Orthorhombic CaAgIn2 from first principles

CaAgIn2 was derived from CaPtIn2 (Cmcm) by replacing Pt by Ag.

We optimised the atoms and lattice with plane-wave r2SCAN, keeping the symmetry. For comparison we relaxed it with the hybrid HSE06, PBEsol and the machine-learned potential PET-OMat-S.

Computing times, on virtual CPUs of a shared Intel Xeon server
Method | k-points | One run
r2SCAN | 9×9×5 | 3.1 min on 2 CPUs
PBEsol | 9×9×5 | 3 min on 1 CPU
r2SCAN+SOC | 9×9×5 | 4.7 min on 4 CPUs
HSE06 | 7×7×4 | 2.4 min on 6 CPUs
PET-OMat-S | n/a | under 1 s on 1 CPU
One run is the wall time to compute the 8-atom cell from scratch, at fixed geometry with those k-points, plus any analysis of its bands, orbitals and charges, which differs between methods.

HSE06 tends to make a metal's bands too wide and its moments too large, so a GGA is often nearer to measurement. The density of states is a broadened average over interpolated bands, and can be 20% or more from the value at the Fermi level itself.

data_CaAgIn2
_symmetry_space_group_name_H-M 'Cmcm'
_symmetry_Int_Tables_number 63
_cell_length_a 4.688
_cell_length_b 10.876
_cell_length_c 7.555
_cell_angle_alpha 90
_cell_angle_beta 90
_cell_angle_gamma 90
loop_
_atom_site_label
_atom_site_fract_x
_atom_site_fract_y
_atom_site_fract_z
Ca1 0 0.0787 0.75
In1 0 0.6338 0.0526
Ag1 0 0.2088 0.25

Property | r2SCAN | HSE06 | PBEsol | PET-OMat-S
Formation energy (eV/atom) | −0.438 | −0.403 | −0.403 | −0.360
Volume per atom (Å³) | 24.08 | 24.49 | 23.38 | 24.95
Bulk modulus (GPa) | n/a | n/a | 57 | 44
Density of states within 0.4 eV of E_F (states/eV per atom) | 0.31 | 0.26 | 0.34 | n/a
Shear modulus (GPa) | n/a | n/a | 33 | 19
Debye temperature from elasticity (K) | n/a | n/a | 255 | 198

It has no band gap in r2SCAN. It has none in HSE06 either.

At 0 K, r2SCAN finds no imaginary vibration at the zone centre, though PET-OMat-S finds a vibration that is very soft or unstable.